Tetragonal Co5SbTe2 from first principles

Co5SbTe2 was modelled from Ni5AsTe2 (I4/mmm) by replacing As by Sb, then replacing Ni by Co.

We optimised the atoms and lattice with plane-wave rVV10 in our DFT code, keeping the symmetry. We then ran the hybrid HSE06 (our DFT code) and SOGGA (VASP) on the result. For comparison we relaxed it with r2SCAN+rVV10 (our DFT code).

Computing times, on virtual CPUs of a shared AMD EPYC server
Method | k-points | One run
rVV10 (our DFT code) | 9×9×9 | 63 s on 1 CPU
SOGGA (VASP) | 9×9×9 | not given
r2SCAN+rVV10 (our DFT code) | 9×9×9 | 52 s on 1 CPU
HSE06 (our DFT code) | 7×7×7 | 1.8 min on 8 CPUs
PBEsol+DMFT (w2dynamics) | 10×10×10 | not given
One run is the wall time to compute the 8-atom cell from scratch, at fixed geometry with those k-points, plus any analysis of its bands, orbitals and charges, which differs between methods. DMFT's k-points and times are for primitive cells, which can have fewer atoms, and one run covers its bands and all the iterations of its loop.

The properties listed below are for a state with no moment on Co. HSE06 tends to make a metal's bands too wide and its moments too large, so a GGA is often nearer to measurement. SOGGA is a GGA for solids, which keeps the gradient expansion to second order. The density of states is a broadened average over interpolated bands, and can be 20% or more from the value at the Fermi level itself. The geometry comes from the rVV10 functional, which tends to make lattice constants too large, by up to about 3%.

The crystal is tetragonal (I4/mmm). Its primitive cell in POSCAR format:
Co5SbTe2
1.0
0 -3.7594 0
-3.7594 0 0
1.8797 -1.8797 -9.924
Co Sb Te
5 1 2
Direct
0 0 0
0.5899 0.9101 0.8202
0.4101 0.0899 0.1798
0.0899 0.4101 0.8202
0.9101 0.5899 0.1798
0.5 0.5 0
0.1748 0.8252 0.6504
0.8252 0.1748 0.3496

Property | rVV10 | HSE06 | r2SCAN+rVV10 | SOGGA
Formation energy (eV/atom) | 0.053 | n/a | 0.110 | n/a
Volume per atom (Å³) | 17.53 | n/a | 16.74 | n/a
Bulk modulus (GPa) | 55 | n/a | 56 | n/a
Density of states at E_F (states/eV per atom) | 1.19 | 0.16 | 0.65 | 1.47
Shear modulus (GPa) | 33 | n/a | 39 | n/a
Highest phonon at Γ (cm⁻¹) | 264 | n/a | 294 | n/a

It has no band gap in rVV10, and the states at the Fermi level are mainly Co d. It has none in HSE06 either. Dynamical mean-field theory (PBEsol+DMFT in w2dynamics; U = 7.3 eV and J = 0.88 eV on Co d; a static U of 2 eV on Sb p and 2 eV on Te p) describes the paramagnet at 600 K. Such results depend on U and J, and some true Mott insulators stay metals. The paramagnet is a Fermi liquid. It has a mass enhancement of 2.1 and unscreened d moments of up to 0.8 μB.

At 0 K, rVV10 finds no imaginary vibration at the zone centre. In rVV10 it is unstable against its elements.